Relaxed structures: LaCuAl3

Films of LaCuAl3 with (100) faces were cut to different thicknesses. Each has the bulk's composition, and bare surfaces. The in-plane lattice was held at the bulk's, and all atoms relaxed.

LaCuAl3 (I4mm), relaxed in PBE (VASP):
{"group": "I4mm", "cell": {"a": 4.304, "c": 10.689}, "sites": [["Al", "2a", 0, 0, 0.5972], ["Al", "4b", 0, 0.5, 0.2531], ["Cu", "2a", 0, 0, 0.3693], ["La", "2a", 0, 0, 0.0035]]}

The (100) surface of LaCuAl3 (I4mm), 4.3 Å film, relaxed in PBE (VASP):
10
Lattice="10.6886 0 0 0 4.3041 0 0 0 15.1521" pbc="T T F"
Al 1.121 2.152 6.4
Al 2.739 0 6.469
Al 7.969 0 6.58
Cu 9.319 2.152 6.566
La 5.318 2.152 6.681
La 10.662 0 8.471
Cu 3.975 0 8.586
Al 2.624 2.152 8.572
Al 8.083 2.152 8.683
Al 6.465 0 8.752

The (100) surface of LaCuAl3 (I4mm), 6.5 Å film, relaxed in PBE (VASP):
15
Lattice="10.6886 0 0 0 4.3041 0 0 0 17.3041" pbc="T T F"
Al 2.779 0 6.42
Al 1.218 2.152 6.397
La 5.223 2.152 6.486
Al 8.052 0 6.738
Cu 9.399 2.152 6.699
La 0.125 0 8.652
Cu 3.858 0 8.652
Al 6.208 0 8.652
Al 2.67 2.152 8.652
Al 7.849 2.152 8.652
Al 8.052 0 10.567
Cu 9.399 2.152 10.605
La 5.223 2.152 10.819
Al 2.779 0 10.884
Al 1.218 2.152 10.907

The (100) surface of LaCuAl3 (I4mm), 8.6 Å film, relaxed in PBE (VASP):
20
Lattice="10.6886 0 0 0 4.3041 0 0 0 19.4562" pbc="T T F"
Al 1.213 2.152 6.371
Al 2.789 0 6.547
Al 7.959 0 6.531
La 5.315 2.152 6.51
Cu 9.341 2.152 6.538
La 10.686 0 8.548
Al 7.973 2.152 8.611
Cu 3.951 0 8.737
Al 6.353 0 8.673
Al 2.694 2.152 8.66
Cu 9.295 2.152 10.72
Al 2.628 0 10.845
Al 8.038 0 10.796
Al 1.009 2.152 10.783
La 5.341 2.152 10.909
Cu 3.997 0 12.918
La 10.66 0 12.946
Al 2.614 2.152 12.925
Al 8.134 2.152 12.91
Al 6.558 0 13.085
